Relaxed structures: AlB3N3P

In AlB3N3P, every Al atom was replaced by Ga or In. Each began in the structure of AlB3N3P, and the atoms and the lattice relaxed within its symmetry.

AlB3N3P (Pmm2), unstable to distortion according to a learned potential, relaxed in r2SCAN+D3(BJ) (VASP):
{"group": "Pmm2", "cell": {"a": 2.79, "b": 6.509, "c": 5.006}, "sites": [["Al", "1c", 0.5, 0, 0.3275], ["B", "1a", 0, 0, 0.8331], ["B", "1b", 0, 0.5, 0.1292], ["B", "1d", 0.5, 0.5, 0.7159], ["N", "1a", 0, 0, 0.1176], ["N", "1b", 0, 0.5, 0.8417], ["N", "1c", 0.5, 0, 0.6903], ["P", "1d", 0.5, 0.5, 0.3447]]}

GaB3N3P (Pmm2), unstable to distortion according to a learned potential, relaxed in r2SCAN+D3(BJ) (VASP):
{"group": "Pmm2", "cell": {"a": 2.801, "b": 6.64, "c": 5.042}, "sites": [["B", "1a", 0, 0, 0.8291], ["B", "1b", 0, 0.5, 0.1315], ["B", "1d", 0.5, 0.5, 0.7177], ["Ga", "1c", 0.5, 0, 0.3287], ["N", "1a", 0, 0, 0.1086], ["N", "1b", 0, 0.5, 0.8443], ["N", "1c", 0.5, 0, 0.6937], ["P", "1d", 0.5, 0.5, 0.3465]]}

InB3N3P (Pmm2), unstable to distortion according to a learned potential, relaxed in r2SCAN+D3(BJ) (VASP):
{"group": "Pmm2", "cell": {"a": 2.849, "b": 6.549, "c": 5.304}, "sites": [["B", "1a", 0, 0, 0.8229], ["B", "1b", 0, 0.5, 0.135], ["B", "1d", 0.5, 0.5, 0.7256], ["In", "1c", 0.5, 0, 0.331], ["N", "1a", 0, 0, 0.0797], ["N", "1b", 0, 0.5, 0.8531], ["N", "1c", 0.5, 0, 0.7037], ["P", "1d", 0.5, 0.5, 0.349]]}
